CrReSe6 (P4/m)

This crystal was built from MoReS6 (P4/m; itself made from ReO3 by substitution) by replacing Mo by Cr, then replacing S by Se.

PBEsol: plane-wave DFT, gave the structure
MACE-MPA-0: machine-learned potential, relaxed for itself
r2SCAN+rVV10: meta-GGA DFT, at the PBEsol geometry

Computing times, on virtual CPUs of a shared Intel Xeon (Granite Rapids) server
Method | k-points | One run
PBEsol | 6×6×8 | 2.8 min on 4 CPUs
r2SCAN+rVV10 | 6×6×8 | 2.7 min on 4 CPUs
MACE-MPA-0 | n/a | under 1 s on 1 CPU
One run is the wall time to compute the 8-atom cell from scratch, at fixed geometry with those k-points, plus any analysis of its bands, orbitals and charges, which differs between methods.

A machine-learned potential finds that this structure, once disturbed, distorts and gains at least 208 meV per atom. The density of states is a broadened average over interpolated bands, and can be 20% or more from the value at the Fermi level itself. Bulk CrReSe6 was computed with parallel spins. At its relaxed geometry under PBEsol, the lower of two antiparallel starts ends about 25 meV per magnetic atom lower, so the moment, gap and stability given are not the ground state's.

Tetragonal, P4/m (No. 83), with a = 6.238 Å, c = 4.727 Å
Se 4k (0.368, 0.143, 1/2), 1c (1/2, 1/2, 0), 1a (0, 0, 0)
Cr 1d (1/2, 1/2, 1/2)
Re 1b (0, 0, 1/2)

Property | Method and value
Formation energy (eV/atom) | PBEsol gives 0.049, MACE-MPA-0 gives 0.052
Spin moment per atom (μB) | PBEsol gives 0.02, r2SCAN+rVV10 gives 0.21
Volume per atom (Å³) | PBEsol gives 22.99, MACE-MPA-0 gives 24.62
Density of states at E_F (states/eV per atom) | PBEsol gives 0.63, r2SCAN+rVV10 gives 0.56

It has no band gap in PBEsol, and the states at the Fermi level are mainly Se p and Cr d.

At 0 K, MACE-MPA-0 finds it unstable, with imaginary vibration at the zone centre (down to 82i cm⁻¹). In PBEsol it is unstable against its elements.